Relaxed structures: WMoSeTe3

In WMoSeTe3, one Te atom in 12 (site 1 of 3) was replaced by P or I. All runs used one cell of 24 atoms, in which the atoms and the lattice relaxed.

P substituting for Te (site 1 of 3) in WMoSeTe3 (P3m1), 1 in 12, spin-polarized, relaxed in rev-vdW-DF2 (VASP):
{"group": "P3m1", "cell": {"a": 6.929, "c": 13.629}, "sites": [["Mo", "1b", "1/3", "2/3", 0.7506], ["Mo", "3d", 0.3221, 0.161, 0.7506], ["P", "1a", 0, 0, 0.8548], ["Se", "1b", "1/3", "2/3", 0.3771], ["Se", "3d", 0.3343, 0.1671, 0.3774], ["Te", "1a", 0, 0, 0.6089], ["Te", "1b", "1/3", "2/3", 0.1226], ["Te", "3d", 0.0006, 0.5003, 0.6159], ["Te", "3d", 0.3311, 0.1656, 0.1221], ["Te", "3d", 0.5007, 0.0015, 0.8839], ["W", "1a", 0, 0, 0.26], ["W", "3d", 0.5003, 0.0005, 0.2587]]}

I substituting for Te (site 1 of 3) in WMoSeTe3 (P3m1), 1 in 12, relaxed in rev-vdW-DF2 (VASP):
{"group": "P3m1", "cell": {"a": 6.938, "c": 13.845}, "sites": [["I", "1a", 0, 0, 0.8815], ["Mo", "1b", "1/3", "2/3", 0.7448], ["Mo", "3d", 0.336, 0.168, 0.7451], ["Se", "1b", "1/3", "2/3", 0.3773], ["Se", "3d", 0.3335, 0.1668, 0.3772], ["Te", "1a", 0, 0, 0.6119], ["Te", "1b", "1/3", "2/3", 0.1258], ["Te", "3d", 0.0014, 0.5007, 0.8792], ["Te", "3d", 0.3334, 0.1667, 0.1261], ["Te", "3d", 0.5007, 0.0013, 0.6112], ["W", "1a", 0, 0, 0.2607], ["W", "3d", 0.0003, 0.5001, 0.2605]]}
